Relaxed structures: Hf3S5Te

Biaxial strain was applied to a sheet of Hf3S5Te in its plane. Positive strain is tensile. Only the atoms relaxed in the strained cells.

A sheet of Hf3S5Te, relaxed in PBE (GPAW):
9
Lattice="-6.412 0 0 3.206 -5.5529 0 0 0 16.3117" pbc="T T F"
S 2.158 -3.738 6.51
S -1.048 -1.815 6.51
S -4.316 0 6.51
Hf -2.115 -3.662 7.911
Hf 1.091 -1.89 7.911
Hf -2.183 0 7.911
S 0 -3.702 9.345
S -3.206 -1.851 9.345
Te 0 0 9.838

A sheet of Hf3S5Te, +1.5% biaxial strain in its plane, relaxed in PBE (GPAW):
9
Lattice="-6.5082 0 0 3.2541 -5.6363 0 0 0 16.3117" pbc="T T F"
S 2.193 -3.799 6.537
S -1.061 -1.838 6.537
S -4.386 0 6.537
Hf -2.144 -3.713 7.91
Hf 1.111 -1.923 7.91
Hf -2.221 0 7.91
S 0 -3.758 9.318
S -3.254 -1.879 9.318
Te 0 0 9.813

A sheet of Hf3S5Te, +3% biaxial strain in its plane, relaxed in PBE (GPAW):
9
Lattice="-6.6044 0 0 3.3022 -5.7196 0 0 0 16.3117" pbc="T T F"
S 2.228 -3.859 6.565
S -1.074 -1.86 6.565
S -4.456 0 6.565
Hf -2.172 -3.763 7.909
Hf 1.13 -1.957 7.909
Hf -2.26 0 7.909
S 0 -3.813 9.292
S -3.302 -1.907 9.292
Te 0 0 9.788

A sheet of Hf3S5Te, +6% biaxial strain in its plane, relaxed in PBE (GPAW):
9
Lattice="-6.7968 0 0 3.3984 -5.8862 0 0 0 16.3117" pbc="T T F"
S 2.298 -3.98 6.623
S -1.101 -1.906 6.623
S -4.596 0 6.623
Hf -2.23 -3.862 7.906
Hf 1.169 -2.024 7.906
Hf -2.337 0 7.906
S 0 -3.924 9.234
S -3.398 -1.962 9.234
Te 0 0 9.738
